Relaxed structures from a DFT study of Si on Zn's site in ZnInGaO4 (R3m); ordered model

They can include metastable forms, forms that only their symmetry keeps from distorting, and reference structures, such as a clean host or a free molecule. Many lattices were held, and may come from another functional.

A supercell with the defect (9 Ga, 9 In, 36 O, 1 Si and 8 Zn atoms, charge +2), relaxed in r2SCAN:
63
Lattice="-4.9757 -8.6182 0 -9.9514 0 0 3.3171 -3.8303 -8.603" pbc="T T T"
Zn -3.338 -9.586 -8.579
Zn -4.997 -6.712 -8.579
O -1.659 -10.855 -8.208
O -5.255 -4.624 -8.209
O 1.931 -4.628 -8.202
O -3.315 -7.657 -8.053
O 0.014 -7.647 -8.059
O -1.642 -4.779 -8.058
O -8.28 -10.523 -8.048
O -4.994 -10.531 -8.045
O -6.644 -7.675 -8.045
O -10.02 -9.603 -6.217
O -3.264 -9.606 -6.194
O -8.289 -6.642 -6.169
O -4.976 -6.642 -6.194
O -3.376 -3.876 -6.218
O 0.055 -3.857 -6.169
Ga -8.315 -10.545 -6.099
Ga -4.97 -10.536 -6.083
Ga -9.958 -7.658 -6.091
Ga -6.634 -7.654 -6.083
Ga -3.318 -7.66 -6.081
O -1.669 -6.709 -6.066
Ga -1.661 -4.794 -6.091
Ga -11.611 -10.564 -5.965
O -6.639 -9.579 -6.048
Ga -8.27 -4.774 -5.953
Ga -5.003 -4.772 -5.964
O -6.638 -3.832 -6.041
O -3.368 -1.944 -4.165
O -9.922 -7.686 -4.148
O -3.385 -7.699 -4.115
O -6.597 -7.645 -4.114
O -4.981 -4.781 -4.065
O -1.667 -4.747 -4.148
O -6.632 -1.921 -4.066
O 0.031 -1.889 -4.114
O -8.285 -4.782 -4.049
In -6.668 -9.594 -3.138
In -11.61 -6.702 -3.099
In -13.251 -9.584 -3.007
In -9.948 -9.573 -3.01
In -8.292 -6.71 -3.01
In -4.975 -6.681 -3.007
In -9.958 -3.824 -3.01
In -6.633 -3.828 -2.95
In -3.314 -3.826 -3.009
O -11.618 -8.597 -1.978
O -8.257 -8.637 -1.99
O -9.972 -5.756 -2.002
O -3.304 -5.76 -1.978
O -4.961 -2.863 -1.963
O -1.658 -2.83 -1.99
O -6.623 -5.766 -1.941
O -8.307 -2.851 -1.941
O -4.982 -8.62 -1.776
Si -4.98 -8.619 -0.096
Zn -11.597 -8.587 -0.009
Zn -8.281 -8.596 -0.016
Zn -13.237 -5.746 -0.009
Zn -9.955 -5.745 -0.035
Zn -11.587 -2.87 -0.016
Zn -4.97 -2.867 -0.005

A supercell with the defect (25 Ga, 25 In, 100 O, 1 Si and 24 Zn atoms, charge +2), relaxed in r2SCAN:
175
Lattice="-8.2929 -4.7879 8.603 0 9.5758 8.603 -8.2929 4.7879 -8.603" pbc="T T T"
O -8.293 4.788 -6.051
Ga -9.924 3.846 -5.929
Ga -6.662 3.846 -5.929
Ga -8.293 6.671 -5.93
O -9.936 3.839 -4.037
O -6.649 3.839 -4.037
O -8.293 6.686 -4.037
In -13.263 1.918 -3.069
In -3.322 1.918 -3.069
In -8.293 10.527 -3.069
In -9.95 1.907 -2.987
In -6.636 1.907 -2.987
In -11.616 4.793 -2.987
In -4.969 4.794 -2.987
In -9.959 7.664 -2.987
In -6.626 7.664 -2.987
In -8.293 4.788 -2.906
O -11.63 2.861 -1.969
O -4.956 2.862 -1.969
O -8.293 8.641 -1.969
O -8.293 2.851 -1.932
O -9.97 5.756 -1.932
O -6.615 5.757 -1.932
Zn -13.276 0.016 -0.025
Zn -3.309 0.016 -0.025
Zn -14.917 2.858 -0.025
Zn -11.614 2.871 0.004
Zn -8.292 2.858 0.045
Zn -4.971 2.871 0.004
Zn -1.668 2.858 -0.025
Zn -9.964 5.753 0.045
Zn -6.621 5.753 0.045
Zn -8.292 8.623 0.004
Zn -9.934 11.49 -0.025
Zn -6.651 11.49 -0.025
O -13.284 1.907 0.551
O -9.968 1.899 0.555
O -6.617 1.899 0.555
O -3.302 1.907 0.551
O -11.632 4.782 0.555
O -8.292 4.788 0.555
O -4.953 4.782 0.555
O -9.957 7.683 0.555
O -6.628 7.683 0.555
O -8.293 10.551 0.551
O -13.341 -0.041 2.415
O -3.245 -0.041 2.414
O -14.998 2.831 2.415
O -1.587 2.831 2.415
O -9.95 11.574 2.415
O -6.635 11.574 2.415
Ga -11.625 -0.97 2.519
Ga -8.293 -0.957 2.513
Ga -4.961 -0.97 2.519
O -9.968 -0.015 2.495
O -6.617 -0.015 2.495
Ga -13.293 1.901 2.52
Ga -9.962 1.907 2.521
Ga -6.623 1.907 2.521
Ga -3.292 1.901 2.52
O -11.636 2.857 2.505
O -8.292 2.862 2.49
O -4.949 2.858 2.505
Ga -14.945 4.782 2.519
Ga -11.622 4.783 2.521
Ga -8.292 4.788 2.523
Ga -4.963 4.783 2.521
Ga -1.64 4.782 2.519
O -13.29 5.739 2.495
O -3.295 5.739 2.495
O -9.96 5.751 2.49
O -6.625 5.751 2.49
Ga -13.268 7.661 2.513
Ga -9.953 7.674 2.521
Ga -6.632 7.674 2.521
Ga -3.317 7.661 2.513
O -11.615 8.641 2.495
O -8.292 8.649 2.505
O -4.97 8.641 2.495
Ga -11.613 10.553 2.519
Ga -8.292 10.562 2.52
Ga -4.972 10.553 2.519
O -11.641 -0.939 4.47
O -8.293 -0.933 4.467
O -4.944 -0.939 4.47
O -13.306 1.893 4.462
O -9.957 1.916 4.466
O -6.628 1.916 4.466
O -3.279 1.893 4.462
O -14.927 4.751 4.47
O -11.612 4.783 4.466
O -8.293 4.788 4.464
O -4.973 4.782 4.466
O -1.658 4.751 4.47
O -13.247 7.649 4.466
O -3.338 7.649 4.467
O -9.947 7.665 4.466
O -6.638 7.665 4.466
O -11.578 10.552 4.47
O -8.293 10.577 4.462
O -5.007 10.552 4.47
In -8.293 -2.833 5.529
In -9.955 0.012 5.541
In -6.63 0.012 5.541
In -11.611 2.872 5.535
In -8.293 2.876 5.54
In -4.974 2.872 5.535
In -13.26 5.736 5.541
In -9.948 5.744 5.54
In -6.637 5.744 5.54
In -3.325 5.736 5.541
In -14.892 8.598 5.529
In -11.598 8.616 5.541
In -8.293 8.62 5.535
In -4.987 8.616 5.541
In -1.693 8.598 5.529
O -9.944 -1.916 6.608
O -6.641 -1.916 6.608
O -11.599 0.969 6.621
O -8.293 0.961 6.602
O -4.986 0.969 6.621
O -13.253 3.834 6.621
O -9.952 3.83 6.601
O -6.633 3.83 6.601
O -3.332 3.834 6.621
O -14.924 6.71 6.608
O -11.607 6.701 6.602
O -8.293 6.704 6.601
O -4.979 6.701 6.602
O -1.661 6.71 6.608
O -13.273 9.57 6.608
O -9.947 9.561 6.621
O -6.638 9.561 6.621
O -3.313 9.57 6.608
Zn -11.59 0.959 8.6
Zn -8.293 0.975 8.566
Zn -4.995 0.959 8.6
Zn -13.257 3.847 8.6
Zn -9.945 3.834 8.569
Zn -6.64 3.834 8.569
Zn -3.328 3.847 8.6
Zn -11.595 6.694 8.566
Zn -8.293 6.696 8.569
Zn -4.991 6.694 8.566
Zn -9.96 9.558 8.6
Zn -6.625 9.558 8.6
O -8.293 -3.197 8.973
O -15.208 8.781 8.973
O -1.378 8.781 8.973
O -9.921 -0.03 9.15
O -6.664 -0.03 9.15
O -11.599 2.879 9.154
O -8.293 2.876 9.16
O -4.986 2.879 9.154
O -9.948 5.744 9.16
O -6.637 5.744 9.16
O -13.279 5.787 9.15
O -3.306 5.787 9.15
O -11.651 8.607 9.15
O -8.293 8.606 9.154
O -4.934 8.607 9.15
O -8.292 0.977 11.145
Ga -8.292 2.886 11.129
O -9.949 3.832 11.142
O -6.636 3.832 11.142
Ga -9.94 5.739 11.129
Ga -6.645 5.739 11.129
O -11.593 6.694 11.145
O -8.293 6.701 11.142
O -4.992 6.694 11.145
O -8.293 2.91 13.121
O -9.919 5.727 13.121
O -6.666 5.727 13.121
O -8.293 4.788 15.412
Si -8.293 4.788 17.084

A supercell with the defect (9 Ga, 9 In, 36 O, 1 Si and 8 Zn atoms, charge +2), relaxed in HSE06:
63
Lattice="-4.9688 -8.6062 0 -9.9376 0 0 3.3125 -3.825 -8.6122" pbc="T T T"
Zn -3.331 -9.579 -8.602
Zn -4.993 -6.7 -8.602
O -1.654 -10.841 -8.242
O -5.247 -4.617 -8.241
O 1.932 -4.621 -8.239
O -8.269 -10.51 -8.053
O -4.985 -10.518 -8.051
O -6.634 -7.663 -8.051
O -3.313 -7.649 -8.06
O 0.018 -7.64 -8.064
O -1.64 -4.768 -8.064
O -10.009 -9.594 -6.216
O -3.255 -9.596 -6.195
O -8.275 -6.627 -6.169
O -4.969 -6.628 -6.194
O -3.376 -3.872 -6.217
O 0.062 -3.854 -6.17
Ga -8.303 -10.531 -6.109
Ga -4.961 -10.523 -6.092
O -6.628 -9.565 -6.058
Ga -9.944 -7.648 -6.101
Ga -6.624 -7.643 -6.092
Ga -3.312 -7.65 -6.091
O -1.666 -6.7 -6.08
Ga -1.658 -4.789 -6.101
O -6.629 -3.828 -6.065
Ga -11.593 -10.551 -5.961
Ga -4.996 -4.766 -5.961
Ga -8.256 -4.768 -5.943
O -9.908 -7.674 -4.16
O -1.662 -4.744 -4.16
O -3.36 -1.94 -4.175
O -3.377 -7.688 -4.125
O -6.586 -7.638 -4.121
O -8.267 -4.774 -4.051
O -4.978 -4.772 -4.07
O -6.622 -1.926 -4.069
O 0.031 -1.885 -4.121
In -6.659 -9.582 -3.151
In -11.591 -6.692 -3.112
In -13.23 -9.571 -3.022
In -9.932 -9.56 -3.027
In -8.279 -6.703 -3.026
In -4.966 -6.673 -3.022
In -9.944 -3.819 -3.026
In -3.307 -3.821 -3.027
In -6.622 -3.824 -2.95
O -11.597 -8.587 -2.003
O -8.248 -8.624 -2.014
O -6.613 -5.76 -1.961
O -9.955 -5.747 -2.021
O -3.297 -5.75 -2.003
O -4.949 -2.858 -1.979
O -8.295 -2.848 -1.961
O -1.655 -2.831 -2.014
O -4.969 -8.607 -1.795
Si -4.971 -8.607 -0.116
Zn -11.586 -8.574 -0.024
Zn -8.265 -8.583 -0.031
Zn -13.22 -5.744 -0.024
Zn -9.94 -5.738 -0.044
Zn -11.567 -2.864 -0.032
Zn -4.961 -2.863 -0.012

A supercell with the defect (9 Ga, 9 In, 36 O, 1 Si and 8 Zn atoms, charge +2), relaxed in PBEsol:
63
Lattice="-4.9748 -8.6167 0 -9.9497 0 0 3.3166 -3.8296 -8.5971" pbc="T T T"
Zn -3.338 -9.583 -8.581
Zn -4.995 -6.714 -8.581
O -1.657 -10.838 -8.205
O -5.24 -4.632 -8.205
O 1.919 -4.636 -8.198
O -8.275 -10.52 -8.051
O -3.312 -7.655 -8.055
O 0.013 -7.646 -8.061
O -1.641 -4.78 -8.061
O -4.994 -10.528 -8.049
O -6.641 -7.676 -8.049
O -10.017 -9.602 -6.226
O -3.263 -9.604 -6.201
O -8.286 -6.642 -6.176
O -4.974 -6.643 -6.201
O -3.373 -3.876 -6.227
O 0.056 -3.857 -6.176
Ga -8.311 -10.543 -6.101
Ga -4.968 -10.534 -6.084
Ga -9.956 -7.657 -6.092
Ga -6.632 -7.654 -6.084
Ga -3.315 -7.659 -6.082
O -1.668 -6.709 -6.065
Ga -1.659 -4.795 -6.093
O -6.636 -3.832 -6.066
Ga -11.607 -10.561 -5.973
O -6.636 -9.577 -6.046
Ga -8.268 -4.775 -5.959
Ga -4.999 -4.773 -5.973
O -1.665 -4.747 -4.15
O -3.366 -1.944 -4.167
O -9.918 -7.685 -4.15
O -3.383 -7.698 -4.115
O -6.595 -7.644 -4.115
O -8.28 -4.781 -4.055
O -4.98 -4.781 -4.072
O -6.63 -1.924 -4.072
O 0.033 -1.89 -4.115
In -6.665 -9.593 -3.14
In -11.607 -6.701 -3.103
In -13.247 -9.583 -3.009
In -9.945 -9.572 -3.015
In -8.289 -6.71 -3.015
In -4.973 -6.681 -3.009
In -9.955 -3.824 -3.015
In -6.63 -3.828 -2.957
In -3.312 -3.827 -3.015
O -11.613 -8.597 -1.983
O -8.255 -8.636 -1.994
O -9.967 -5.755 -2.008
O -3.302 -5.758 -1.983
O -4.959 -2.863 -1.969
O -1.656 -2.831 -1.995
O -6.621 -5.765 -1.946
O -8.303 -2.852 -1.947
O -4.979 -8.619 -1.781
Si -4.978 -8.618 -0.09
Zn -11.594 -8.585 -0.014
Zn -8.28 -8.593 -0.023
Zn -13.233 -5.745 -0.014
Zn -9.952 -5.744 -0.043
Zn -11.584 -2.872 -0.023
Zn -4.968 -2.867 -0.013
